Relaxed structures from a DFT study of Si on F's site in AlF3 (R-3c)

They can include metastable forms and reference structures, such as a clean host or a free molecule. Learned potentials proposed many of the starting structures, and made any amorphous part.

A periodic cell (Al16F47Si, charge -2, net moment 1 μB), relaxed in HSE06:
64
Lattice="-4.884 -8.4593 0 -9.768 0 0 -4.884 -2.8198 -8.323" pbc="T T T"
Al -7.336 -7.022 -8.306
Al -9.775 -2.859 -8.303
Al -14.487 -2.841 -8.041
F -9.409 -9.407 -7.739
F -13.642 -4.485 -7.661
F -14.251 -9.887 -7.267
F -16.102 -8.114 -7.287
F -13.673 -7.413 -7.298
F -8.774 -7.196 -7.278
F -11.657 -5.741 -7.312
F -6.877 -5.64 -7.263
F -8.736 -3.906 -7.269
F -11.155 -3.263 -7.317
F -6.354 -3.221 -7.313
F -11.252 -8.083 -7.217
Al -12.291 -4.398 -6.312
Al -14.679 -8.467 -6.236
Al -9.677 -8.445 -6.244
Al -7.312 -4.243 -6.226
Si -3.782 -2.607 -5.655
F -15.653 -9.512 -5.196
F -10.869 -9.322 -5.157
F -13.265 -8.797 -5.178
F -15.13 -7.098 -5.163
F -10.231 -6.996 -5.208
F -13.189 -5.641 -5.19
F -8.357 -5.252 -5.174
F -5.935 -4.676 -5.16
F -10.824 -4.614 -5.188
F -7.689 -2.799 -5.213
F -8.23 -8.281 -5.14
Al -12.215 -9.846 -4.155
Al -7.42 -9.761 -4.193
Al -9.802 -5.645 -4.153
Al -14.624 -5.693 -4.139
F -6.876 -8.435 -3.104
F -8.74 -6.648 -3.067
F -11.214 -6.038 -3.087
F -6.285 -5.989 -3.069
F -4.441 -4.255 -3.107
F -9.439 -4.219 -3.13
F -6.287 -2.46 -3.142
F -11.233 -2.448 -3.141
F -8.744 -1.791 -3.15
F -11.841 -8.48 -3.048
F -13.674 -6.748 -3.019
F -3.882 -1.577 -2.887
Al -9.818 -2.777 -2.085
Al -4.869 -2.809 -2.088
Al -12.225 -7.069 -2.01
Al -7.284 -7.091 -2.032
F -5.887 -3.924 -1.088
F -8.323 -3.289 -1.145
F -10.194 -1.371 -1.121
F -8.374 -8.133 -1.025
F -5.92 -7.505 -1.018
F -10.767 -7.402 -1.018
F -7.72 -5.701 -0.988
F -12.584 -5.605 -1.042
F -10.793 -3.859 -1.019
F -3.444 -3.16 -1.048
F -5.346 -1.462 -0.988
F -13.16 -8.145 -0.943
Al -7.317 -4.265 -0.009

A periodic cell (Al16F47Si, charge -3), relaxed in HSE06:
64
Lattice="-4.884 -8.4593 0 -9.768 0 0 -4.884 -2.8198 -8.323" pbc="T T T"
Al -7.354 -6.999 -8.308
F -13.55 -4.576 -7.695
Al -14.304 -2.917 -7.704
F -9.4 -9.525 -7.49
F -13.673 -7.404 -7.364
F -11.538 -5.732 -7.378
F -14.272 -9.83 -7.278
F -16.123 -8.074 -7.277
F -11.275 -8.092 -7.251
F -8.814 -7.208 -7.274
F -6.892 -5.629 -7.283
F -8.717 -3.846 -7.326
F -11.118 -3.234 -7.305
F -6.316 -3.225 -7.31
Al -12.192 -4.463 -6.287
Al -7.344 -4.223 -6.251
Al -14.685 -8.398 -6.221
Al -9.788 -8.355 -6.243
Si -3.899 -3.03 -5.353
F -12.856 -5.964 -5.325
F -8.45 -5.266 -5.274
F -15.705 -9.467 -5.23
F -10.86 -9.354 -5.18
F -13.264 -8.804 -5.196
F -8.356 -8.507 -5.204
F -15.023 -6.977 -5.239
F -10.266 -6.993 -5.174
F -10.74 -4.58 -5.179
F -7.733 -2.779 -5.229
F -6.162 -4.756 -5.106
Al -14.344 -5.344 -4.36
Al -12.223 -9.844 -4.158
Al -2.582 -1.432 -4.224
Al -9.784 -5.629 -4.124
F -6.926 -8.468 -3.181
F -11.223 -2.476 -3.155
F -8.762 -1.771 -3.165
F -13.611 -6.651 -3.096
F -8.707 -6.649 -3.137
F -6.231 -5.986 -3.103
F -9.399 -4.204 -3.127
F -6.305 -2.441 -3.127
F -11.868 -8.469 -3.044
F -11.178 -6.007 -3.035
F -4.392 -4.307 -2.813
F -3.884 -1.534 -2.839
Al -7.187 -7.057 -2.108
Al -9.825 -2.765 -2.08
Al -4.871 -2.778 -2.066
Al -12.294 -7.046 -2.008
F -8.322 -3.271 -1.184
F -8.397 -8.056 -1.071
F -7.73 -5.661 -1.05
F -5.909 -3.884 -1.078
F -10.215 -1.413 -1.106
F -10.816 -7.364 -1.016
F -5.922 -7.435 -1.023
F -12.644 -5.598 -0.99
F -10.814 -3.892 -1.047
F -3.455 -3.068 -0.961
F -5.379 -1.41 -1
F -13.196 -8.106 -0.862
Al -7.33 -4.247 -0.055
Al -9.773 -8.434 -0.015

A periodic cell (Al16F47Si, charge +2, net moment 1 μB), relaxed in DD-RSH-CAM:
64
Lattice="-4.884 -8.4593 0 -9.768 0 0 -4.884 -2.8198 -8.323" pbc="T T T"
Al -14.603 -2.843 -8.297
Al -9.77 -2.819 -8.309
F -8.863 -7.476 -7.532
F -14.371 -9.782 -7.392
F -11.31 -8.145 -7.35
F -13.647 -7.366 -7.322
F -11.829 -5.694 -7.296
F -7.145 -5.643 -7.315
F -13.541 -3.814 -7.277
F -6.211 -3.34 -7.32
F -9.443 -9.904 -7.181
F -16.085 -7.97 -7.206
F -8.695 -3.695 -7.216
F -11.151 -3.21 -7.24
Al -9.885 -8.383 -6.416
Al -14.611 -8.402 -6.309
Al -12.181 -4.319 -6.318
Al -7.312 -4.243 -6.255
F -8.394 -8.435 -5.41
F -10.201 -6.948 -5.378
F -15.564 -9.666 -5.256
F -13.23 -8.929 -5.316
F -5.953 -4.769 -5.252
F -8.388 -5.216 -5.164
F -13.253 -5.145 -5.191
F -10.815 -4.611 -5.205
F -7.503 -2.819 -5.222
F -10.724 -9.329 -5.108
F -14.922 -7.125 -5.112
Si -11.852 -2.22 -4.681
Al -12.216 -9.869 -4.186
Al -9.802 -5.649 -4.231
Al -4.882 -5.609 -4.149
Al -8.289 -8.736 -3.767
F -8.72 -7.053 -3.316
F -11.104 -2.628 -3.266
F -8.778 -1.925 -3.251
F -11.086 -6.163 -3.169
F -4.632 -4.086 -3.211
F -12.026 -8.461 -3.144
F -13.585 -6.497 -3.067
F -6.288 -6.028 -3.064
F -9.404 -4.382 -3.049
F -6.385 -2.37 -3.021
F -6.858 -8.384 -2.93
F -4.235 -1.421 -2.898
Al -12.205 -7.056 -2.084
Al -9.69 -2.861 -2.07
Al -5.01 -2.824 -2
Al -7.185 -6.972 -1.889
F -3.491 -3.242 -1.192
F -10.809 -7.588 -1.116
F -12.391 -5.63 -1.066
F -7.799 -5.597 -1.091
F -8.322 -3.178 -1.058
F -10.035 -1.365 -1.142
F -13.265 -7.974 -1
F -8.356 -8.02 -1.049
F -5.964 -3.922 -1.039
F -10.803 -3.726 -1.02
F -5.882 -7.362 -0.876
F -5.259 -1.525 -0.815
Al -2.466 -4.206 -0.052
Al -7.375 -4.224 -0.027

A periodic cell (Al16F47Si, charge +1), relaxed in DD-RSH-CAM:
64
Lattice="-4.884 -8.4593 0 -9.768 0 0 -4.884 -2.8198 -8.323" pbc="T T T"
Al -12.244 -7.028 -8.317
Al -14.59 -2.865 -8.311
Al -9.736 -2.851 -8.32
F -8.842 -7.478 -7.529
F -14.33 -9.795 -7.438
F -11.273 -8.133 -7.339
F -13.635 -7.402 -7.296
F -11.844 -5.672 -7.276
F -7.102 -5.662 -7.349
F -13.524 -3.824 -7.292
F -6.191 -3.353 -7.313
F -11.107 -3.237 -7.304
F -9.412 -9.905 -7.198
F -16.074 -7.999 -7.219
F -8.658 -3.723 -7.216
Al -9.856 -8.4 -6.389
Al -14.615 -8.468 -6.301
Al -7.287 -4.282 -6.259
Al -12.134 -4.257 -6.238
F -15.536 -9.762 -5.354
F -8.391 -8.376 -5.381
F -13.217 -8.975 -5.321
F -10.22 -7.017 -5.33
F -5.914 -4.8 -5.27
F -8.319 -5.294 -5.187
F -13.237 -5.235 -5.197
F -10.7 -4.727 -5.231
F -7.496 -2.875 -5.208
F -10.732 -9.407 -5.149
F -14.928 -7.184 -5.097
Si -11.888 -2.327 -4.725
Al -9.719 -5.728 -4.205
Al -14.617 -5.642 -4.16
Al -7.314 -1.445 -4.197
Al -8.112 -8.975 -3.822
F -8.636 -6.995 -3.273
F -11.032 -2.772 -3.316
F -12.003 -8.485 -3.17
F -4.598 -4.086 -3.23
F -8.75 -1.941 -3.245
F -13.556 -6.522 -3.068
F -11.051 -6.178 -3.142
F -6.238 -6.014 -3.055
F -9.309 -4.435 -3.042
F -6.383 -2.41 -3.026
F -6.802 -8.379 -2.909
F -4.321 -1.323 -2.848
Al -12.174 -7.088 -2.096
Al -9.684 -2.904 -2.103
Al -4.991 -2.825 -2.013
Al -7.214 -6.973 -1.928
F -3.463 -3.267 -1.218
F -10.039 -1.402 -1.155
F -10.787 -7.63 -1.139
F -12.381 -5.67 -1.061
F -7.763 -5.601 -1.063
F -13.257 -8.003 -1.029
F -8.331 -8.046 -1.032
F -5.953 -3.917 -1.039
F -10.785 -3.779 -1.036
F -8.33 -3.2 -1.049
F -5.894 -7.385 -0.885
F -5.226 -1.577 -0.787
Al -12.216 -4.236 -0.064

A periodic cell (Al16F47Si, net moment 1 μB), relaxed in DD-RSH-CAM:
64
Lattice="-4.884 -8.4593 0 -9.768 0 0 -4.884 -2.8198 -8.323" pbc="T T T"
Al -9.775 -2.835 -8.294
F -13.511 -4.061 -7.69
F -11.072 -8.105 -7.384
F -11.747 -5.761 -7.354
F -14.387 -9.872 -7.276
F -15.983 -7.978 -7.291
F -8.679 -7.538 -7.333
F -7.059 -5.646 -7.286
F -8.631 -3.726 -7.275
F -11.13 -3.308 -7.252
F -6.155 -3.339 -7.269
F -13.532 -7.527 -7.237
F -9.322 -9.983 -7.118
Al -12.252 -4.43 -6.378
Al -14.667 -8.483 -6.218
Al -9.741 -8.391 -6.231
Al -7.294 -4.24 -6.241
F -10.145 -6.946 -5.296
F -13.261 -5.585 -5.312
F -15.795 -9.426 -5.22
F -10.842 -9.31 -5.202
F -13.309 -8.961 -5.186
F -8.425 -5.136 -5.217
F -5.959 -4.788 -5.201
F -10.91 -4.673 -5.183
F -7.498 -2.819 -5.202
Si -3.683 -2.82 -5.199
F -8.377 -8.514 -5.093
F -15.03 -7.152 -5.107
Al -12.178 -9.858 -4.163
Al -14.624 -5.708 -4.173
Al -9.783 -5.616 -4.185
Al -7.369 -9.668 -4.025
F -4.436 -4.113 -3.288
F -8.647 -6.572 -3.166
F -11.13 -2.331 -3.151
F -11.943 -8.453 -3.117
F -13.562 -6.56 -3.072
F -11.099 -6.121 -3.113
F -9.503 -4.227 -3.126
F -6.154 -2.3 -3.135
F -8.631 -1.913 -3.129
F -6.864 -8.337 -3.05
F -6.187 -5.993 -3.02
F -3.744 -1.576 -2.711
Al -12.183 -7.046 -2.075
Al -9.775 -2.803 -2.109
Al -7.316 -6.997 -2.04
Al -4.856 -2.771 -2.036
F -5.974 -3.854 -1.17
F -10.132 -1.335 -1.19
F -13.307 -7.941 -1.052
F -8.423 -7.99 -1.047
F -10.849 -7.549 -1.034
F -12.427 -5.639 -1.041
F -7.713 -5.639 -1.041
F -10.848 -3.728 -1.045
F -8.423 -3.287 -1.033
F -3.539 -3.337 -1.029
F -5.975 -7.425 -0.911
F -5.249 -1.483 -0.89
Al -7.316 -4.281 -0.04
Al -12.183 -4.232 -0.005
Al -9.74 -0.047 -0.044

A periodic cell (Al16F47Si, charge -1), relaxed in DD-RSH-CAM:
64
Lattice="-4.884 -8.4593 0 -9.768 0 0 -4.884 -2.8198 -8.323" pbc="T T T"
Al -9.763 -2.834 -8.295
F -13.48 -4.016 -7.726
F -11.078 -8.052 -7.369
F -14.354 -9.859 -7.296
F -15.985 -7.985 -7.288
F -8.691 -7.502 -7.348
F -11.811 -5.708 -7.302
F -7.047 -5.648 -7.291
F -8.622 -3.729 -7.274
F -11.097 -3.282 -7.259
F -6.189 -3.348 -7.323
F -9.371 -9.896 -7.248
F -13.542 -7.523 -7.244
Al -12.253 -4.307 -6.293
Al -14.657 -8.487 -6.216
Al -9.731 -8.395 -6.24
Al -7.273 -4.237 -6.238
F -10.119 -6.937 -5.293
F -15.743 -9.438 -5.225
F -10.904 -9.214 -5.217
F -13.307 -8.965 -5.18
F -8.344 -8.514 -5.172
F -13.228 -5.58 -5.23
F -8.424 -5.134 -5.225
F -6.023 -4.886 -5.185
F -10.858 -4.659 -5.177
F -7.496 -2.82 -5.202
Si -3.911 -2.813 -5.196
F -15 -7.16 -5.111
Al -12.156 -9.862 -4.166
Al -14.614 -5.702 -4.163
Al -9.773 -5.611 -4.187
Al -7.372 -9.792 -4.112
F -8.656 -6.576 -3.161
F -4.487 -4.203 -3.154
F -11.931 -8.451 -3.112
F -6.929 -8.393 -3.102
F -13.573 -6.595 -3.056
F -11.101 -6.114 -3.115
F -9.469 -4.239 -3.108
F -11.098 -2.356 -3.144
F -6.19 -2.292 -3.08
F -8.624 -1.909 -3.131
F -6.193 -6.048 -3.034
F -3.716 -1.621 -2.678
Al -12.18 -7.046 -2.078
Al -7.314 -7.032 -2.067
Al -9.763 -2.805 -2.109
Al -4.849 -2.779 -2.041
F -10.12 -1.343 -1.192
F -8.42 -7.991 -1.05
F -13.299 -7.945 -1.073
F -5.972 -3.816 -1.117
F -10.837 -7.539 -1.042
F -5.974 -7.464 -0.963
F -12.423 -5.639 -1.04
F -7.667 -5.639 -1.041
F -10.835 -3.74 -1.039
F -8.418 -3.288 -1.032
F -3.53 -3.332 -1.008
F -5.238 -1.476 -0.888
Al -12.18 -4.233 -0.002
Al -7.314 -4.247 -0.014
Al -9.732 -0.04 -0.039

A periodic cell (Al16F47Si, charge -2, net moment 1 μB), relaxed in DD-RSH-CAM:
64
Lattice="-4.884 -8.4593 0 -9.768 0 0 -4.884 -2.8198 -8.323" pbc="T T T"
Al -12.205 -7.087 -8.318
Al -7.332 -7.039 -8.302
Al -9.772 -2.855 -8.303
Al -14.494 -2.834 -8.098
F -9.565 -9.487 -7.72
F -13.569 -4.365 -7.735
F -14.372 -9.878 -7.277
F -16.032 -8.009 -7.274
F -13.617 -7.498 -7.271
F -8.711 -7.356 -7.274
F -11.764 -5.738 -7.3
F -7.011 -5.642 -7.266
F -8.659 -3.774 -7.267
F -11.093 -3.362 -7.316
F -6.261 -3.33 -7.327
F -11.198 -7.99 -7.209
Al -12.298 -4.369 -6.323
Al -14.677 -8.473 -6.219
Al -9.682 -8.473 -6.231
Al -7.292 -4.236 -6.232
Si -3.773 -2.583 -5.642
F -15.711 -9.418 -5.188
F -13.305 -8.923 -5.187
F -10.143 -6.964 -5.238
F -13.241 -5.572 -5.217
F -8.414 -5.132 -5.185
F -5.973 -4.771 -5.18
F -10.885 -4.684 -5.18
F -7.537 -2.799 -5.221
F -10.895 -9.236 -5.14
F -8.286 -8.312 -5.092
F -15.021 -7.116 -5.135
Al -12.191 -9.854 -4.158
Al -7.427 -9.757 -4.166
Al -9.803 -5.637 -4.167
Al -14.623 -5.682 -4.144
F -11.162 -2.356 -3.153
F -8.666 -1.924 -3.164
F -11.966 -8.481 -3.061
F -6.968 -8.422 -3.098
F -8.68 -6.554 -3.092
F -11.149 -6.133 -3.087
F -6.233 -6.064 -3.071
F -9.543 -4.235 -3.113
F -4.551 -4.24 -3.115
F -6.22 -2.35 -3.122
F -13.61 -6.63 -3.025
F -3.797 -1.663 -2.818
Al -9.812 -2.786 -2.095
Al -4.867 -2.813 -2.071
Al -12.22 -7.07 -2.024
Al -7.291 -7.076 -2.04
F -10.102 -1.37 -1.168
F -5.963 -3.831 -1.09
F -8.41 -3.368 -1.095
F -13.223 -8.05 -0.973
F -8.437 -8.026 -1.04
F -5.982 -7.591 -1.039
F -10.826 -7.515 -1.028
F -7.622 -5.693 -0.986
F -12.472 -5.64 -1.011
F -10.86 -3.763 -1.022
F -3.52 -3.294 -1.027
F -5.233 -1.47 -0.961

A periodic cell (Al16F47Si, charge -3), relaxed in DD-RSH-CAM:
64
Lattice="-4.884 -8.4593 0 -9.768 0 0 -4.884 -2.8198 -8.323" pbc="T T T"
Al -7.358 -7.01 -8.308
F -13.434 -4.453 -7.769
Al -14.244 -2.886 -7.655
F -9.527 -9.564 -7.455
F -11.597 -5.751 -7.372
F -14.383 -9.821 -7.288
F -16.067 -7.98 -7.28
F -11.233 -8.031 -7.258
F -13.625 -7.48 -7.327
F -8.763 -7.329 -7.276
F -7.024 -5.625 -7.296
F -8.617 -3.709 -7.321
F -11.037 -3.333 -7.288
F -6.194 -3.338 -7.324
Al -12.168 -4.467 -6.305
Al -7.294 -4.216 -6.258
Al -14.693 -8.407 -6.21
Al -9.798 -8.357 -6.235
F -12.898 -5.925 -5.37
Si -3.844 -3.031 -5.318
F -15.771 -9.39 -5.235
F -13.316 -8.923 -5.202
F -8.415 -8.562 -5.186
F -14.941 -7.022 -5.206
F -10.169 -6.954 -5.219
F -8.46 -5.127 -5.247
F -6.12 -4.868 -5.185
F -10.778 -4.652 -5.17
F -7.544 -2.782 -5.235
F -10.897 -9.247 -5.147
Al -14.334 -5.339 -4.362
Al -7.464 -9.875 -4.189
Al -12.213 -9.848 -4.156
Al -9.778 -5.623 -4.135
F -7.022 -8.452 -3.179
F -8.673 -6.577 -3.165
F -11.161 -2.392 -3.183
F -8.69 -1.923 -3.191
F -13.558 -6.526 -3.098
F -6.233 -6.048 -3.123
F -9.507 -4.232 -3.098
F -6.244 -2.316 -3.104
F -12.024 -8.468 -3.042
F -11.125 -6.123 -3.048
F -4.557 -4.293 -2.83
F -3.81 -1.631 -2.781
Al -7.218 -7.039 -2.123
Al -9.827 -2.779 -2.093
Al -12.3 -7.042 -2.009
Al -4.885 -2.781 -2.042
F -10.123 -1.417 -1.171
F -8.474 -7.967 -1.099
F -7.675 -5.646 -1.053
F -10.891 -3.801 -1.055
F -5.999 -3.793 -1.084
F -8.418 -3.348 -1.127
F -10.886 -7.475 -1.011
F -6.012 -7.476 -1.047
F -12.551 -5.606 -0.991
F -5.276 -1.417 -0.965
F -3.54 -3.193 -0.944
F -13.262 -7.993 -0.846
Al -9.764 -8.43 -0.009
Al -7.346 -4.255 -0.044

A periodic cell (Al16F47Si, charge +3), relaxed in HSE06:
64
Lattice="-4.884 -8.4593 0 -9.768 0 0 -4.884 -2.8198 -8.323" pbc="T T T"
Al -14.561 -2.869 -8.283
F -14.23 -9.863 -7.391
F -8.706 -3.829 -7.365
F -11.231 -8.262 -7.329
F -16.049 -8.131 -7.263
F -8.74 -7.498 -7.286
F -13.595 -7.327 -7.293
F -11.59 -5.756 -7.347
F -6.945 -5.671 -7.308
F -13.611 -4.023 -7.307
F -11.241 -3.176 -7.293
F -6.263 -3.202 -7.332
F -9.24 -9.984 -7.126
Al -12.181 -4.439 -6.42
Al -9.813 -8.494 -6.296
Al -14.574 -8.423 -6.322
Al -7.293 -4.251 -6.287
F -13.232 -8.874 -5.254
F -10.22 -7.022 -5.276
F -5.847 -4.634 -5.28
F -15.63 -9.702 -5.237
F -15.035 -7.117 -5.177
F -13.13 -5.326 -5.241
F -8.362 -5.282 -5.231
F -10.772 -4.463 -5.248
F -7.693 -2.853 -5.238
F -10.749 -9.514 -5.148
F -8.429 -8.711 -4.987
Si -11.822 -2.388 -4.778
Al -14.595 -5.638 -4.224
Al -9.801 -5.598 -4.242
Al -7.339 -1.462 -4.176
Al -8.523 -8.541 -3.26
F -11.251 -2.538 -3.252
F -8.782 -6.813 -3.236
F -11.183 -6.016 -3.192
F -4.401 -4.182 -3.231
F -8.795 -1.817 -3.173
F -11.795 -8.492 -3.146
F -6.81 -8.265 -3.076
F -13.653 -6.693 -3.116
F -6.284 -5.838 -3.129
F -9.369 -4.271 -3.115
F -6.344 -2.523 -3.09
F -3.976 -1.719 -3.054
Al -12.215 -7.068 -2.109
Al -6.989 -6.861 -1.951
Al -9.665 -2.852 -2.018
Al -4.95 -2.949 -2.043
F -8.374 -8.2 -1.392
F -10.722 -7.468 -1.138
F -12.546 -5.672 -1.053
F -5.888 -4.101 -1.094
F -10.769 -3.846 -1.059
F -3.486 -3.231 -1.065
F -10.154 -1.384 -1.115
F -13.165 -8.136 -1.009
F -7.845 -5.693 -1.034
F -8.243 -3.176 -1.033
F -5.328 -1.491 -1.007
F -5.744 -7.287 -0.899
Al -12.203 -4.26 -0.011
Al -7.293 -4.301 -0.013
Al -4.926 -0.04 -0.012

A periodic cell (Al16F47Si, charge +3), relaxed in DD-RSH-CAM:
64
Lattice="-4.884 -8.4593 0 -9.768 0 0 -4.884 -2.8198 -8.323" pbc="T T T"
Al -14.563 -2.872 -8.279
F -14.339 -9.853 -7.403
F -11.154 -8.175 -7.364
F -11.704 -5.758 -7.354
F -8.643 -3.72 -7.356
F -15.982 -8.011 -7.267
F -8.674 -7.598 -7.285
F -13.526 -7.43 -7.294
F -7.077 -5.668 -7.31
F -13.527 -3.919 -7.32
F -11.16 -3.269 -7.264
F -6.19 -3.326 -7.319
F -9.355 -9.981 -7.122
Al -12.177 -4.436 -6.406
Al -9.81 -8.485 -6.296
Al -14.564 -8.416 -6.33
Al -7.289 -4.255 -6.281
F -15.698 -9.598 -5.256
F -13.296 -8.986 -5.264
F -10.134 -7.003 -5.314
F -13.196 -5.225 -5.253
F -5.914 -4.745 -5.269
F -14.906 -7.118 -5.168
F -8.416 -5.181 -5.222
F -10.835 -4.582 -5.235
F -7.564 -2.855 -5.234
F -10.818 -9.394 -5.15
F -8.505 -8.755 -4.945
Si -11.773 -2.331 -4.779
Al -14.592 -5.626 -4.218
Al -9.803 -5.613 -4.248
Al -7.341 -1.46 -4.181
F -8.719 -6.804 -3.279
F -11.172 -2.456 -3.296
Al -8.553 -8.533 -3.243
F -11.106 -6.145 -3.19
F -4.506 -4.149 -3.245
F -8.739 -1.937 -3.186
F -11.943 -8.493 -3.142
F -6.87 -8.299 -3.062
F -13.582 -6.567 -3.111
F -6.213 -5.938 -3.104
F -9.471 -4.301 -3.101
F -6.277 -2.395 -3.085
F -3.926 -1.703 -2.988
Al -12.214 -7.065 -2.103
Al -7.007 -6.905 -1.969
Al -9.662 -2.869 -2.021
Al -4.946 -2.928 -2.044
F -8.438 -8.143 -1.417
F -10.787 -7.586 -1.135
F -12.412 -5.665 -1.055
F -5.946 -4.001 -1.117
F -10.829 -3.738 -1.064
F -3.539 -3.331 -1.07
F -10.024 -1.39 -1.121
F -13.237 -8.014 -1.004
F -7.752 -5.706 -1.047
F -8.303 -3.275 -1.034
F -5.234 -1.509 -0.967
F -5.845 -7.408 -0.881
Al -12.2 -4.256 -0.013
Al -7.287 -4.309 -0.031
Al -4.926 -0.046 -0.003

A periodic cell (Al16F47Si, charge +2, atomic moments summing to 0.5 μB), relaxed in r2SCAN:
64
Lattice="-4.884 -8.4593 0 -9.768 0 0 -4.884 -2.8198 -8.323" pbc="T T T"
Al -14.605 -2.845 -8.304
Al -9.77 -2.819 -8.306
F -8.923 -7.365 -7.528
F -14.251 -9.795 -7.364
F -11.369 -8.239 -7.347
F -13.702 -7.266 -7.305
F -11.713 -5.705 -7.296
F -6.989 -5.648 -7.314
F -13.62 -3.922 -7.261
F -6.283 -3.206 -7.316
F -11.239 -3.103 -7.261
F -9.313 -9.901 -7.197
F -16.139 -8.089 -7.224
F -8.767 -3.825 -7.225
Al -9.889 -8.387 -6.424
Al -14.622 -8.4 -6.301
Al -12.175 -4.33 -6.327
Al -7.316 -4.243 -6.257
F -8.342 -8.357 -5.433
F -13.197 -8.811 -5.28
F -10.298 -6.974 -5.338
F -15.526 -9.746 -5.241
F -13.185 -5.255 -5.178
F -8.319 -5.338 -5.179
F -5.885 -4.638 -5.247
F -10.73 -4.514 -5.235
F -7.663 -2.818 -5.226
F -10.68 -9.443 -5.142
F -15.071 -7.115 -5.119
Si -11.909 -2.265 -4.686
Al -12.219 -9.869 -4.187
Al -9.788 -5.645 -4.225
Al -4.882 -5.612 -4.146
Al -8.262 -8.74 -3.781
F -8.776 -7.057 -3.274
F -11.153 -6.027 -3.16
F -4.495 -4.091 -3.204
F -11.177 -2.719 -3.235
F -8.83 -1.801 -3.217
F -11.855 -8.464 -3.147
F -13.649 -6.631 -3.078
F -6.343 -5.913 -3.064
F -9.291 -4.351 -3.072
F -6.429 -2.486 -3.055
F -6.778 -8.357 -2.969
F -4.294 -1.383 -2.905
Al -12.201 -7.061 -2.088
Al -9.692 -2.856 -2.064
Al -5.01 -2.834 -2
Al -7.189 -6.947 -1.887
F -3.434 -3.131 -1.178
F -10.731 -7.464 -1.118
F -12.538 -5.64 -1.066
F -7.918 -5.593 -1.076
F -10.177 -1.379 -1.122
F -13.194 -8.115 -1.015
F -8.284 -8.105 -1.026
F -5.924 -4.018 -1.049
F -10.744 -3.852 -1.025
F -8.275 -3.081 -1.045
F -5.803 -7.266 -0.91
F -5.382 -1.513 -0.832
Al -2.468 -4.209 -0.053
Al -7.38 -4.221 -0.019

A periodic cell (Al16F47Si, charge -1), relaxed in r2SCAN:
64
Lattice="-4.884 -8.4593 0 -9.768 0 0 -4.884 -2.8198 -8.323" pbc="T T T"
Al -9.766 -2.827 -8.298
F -13.566 -4.139 -7.678
F -11.134 -8.137 -7.36
F -14.211 -9.869 -7.276
F -9.26 -9.887 -7.251
F -16.061 -8.118 -7.3
F -13.613 -7.413 -7.273
F -8.759 -7.369 -7.341
F -11.707 -5.696 -7.3
F -6.896 -5.649 -7.305
F -8.711 -3.871 -7.279
F -11.176 -3.164 -7.28
F -6.271 -3.223 -7.305
Al -12.248 -4.302 -6.271
Al -14.652 -8.477 -6.228
Al -9.727 -8.39 -6.235
Al -7.296 -4.246 -6.24
F -10.237 -6.964 -5.257
F -15.656 -9.525 -5.205
F -10.867 -9.307 -5.224
F -13.245 -8.813 -5.173
F -8.282 -8.44 -5.182
F -13.16 -5.651 -5.209
F -8.366 -5.287 -5.239
F -5.99 -4.791 -5.173
F -10.774 -4.569 -5.197
F -7.658 -2.819 -5.202
Si -3.929 -2.822 -5.205
F -15.113 -7.132 -5.147
Al -12.179 -9.853 -4.163
Al -14.612 -5.705 -4.166
Al -9.77 -5.621 -4.177
Al -7.365 -9.795 -4.135
F -11.784 -8.448 -3.099
F -6.824 -8.405 -3.102
F -13.647 -6.724 -3.055
F -8.729 -6.681 -3.131
F -11.178 -5.98 -3.104
F -9.326 -4.228 -3.132
F -4.377 -4.212 -3.148
F -11.178 -2.474 -3.125
F -6.276 -2.418 -3.092
F -8.714 -1.766 -3.128
F -6.253 -5.964 -3.045
F -3.804 -1.501 -2.732
Al -12.183 -7.045 -2.071
Al -7.305 -7.042 -2.062
Al -9.766 -2.813 -2.109
Al -4.851 -2.765 -2.059
F -10.244 -1.369 -1.157
F -13.215 -8.082 -1.054
F -5.885 -3.905 -1.103
F -8.334 -3.197 -1.073
F -8.337 -8.083 -1.015
F -10.757 -7.395 -1.038
F -5.89 -7.377 -0.973
F -12.595 -5.639 -1.038
F -7.757 -5.64 -1.04
F -10.758 -3.889 -1.049
F -3.444 -3.193 -1.027
F -5.361 -1.453 -0.922
Al -12.182 -4.233 -0.009
Al -7.304 -4.237 -0.02
Al -9.734 -0.055 -0.021
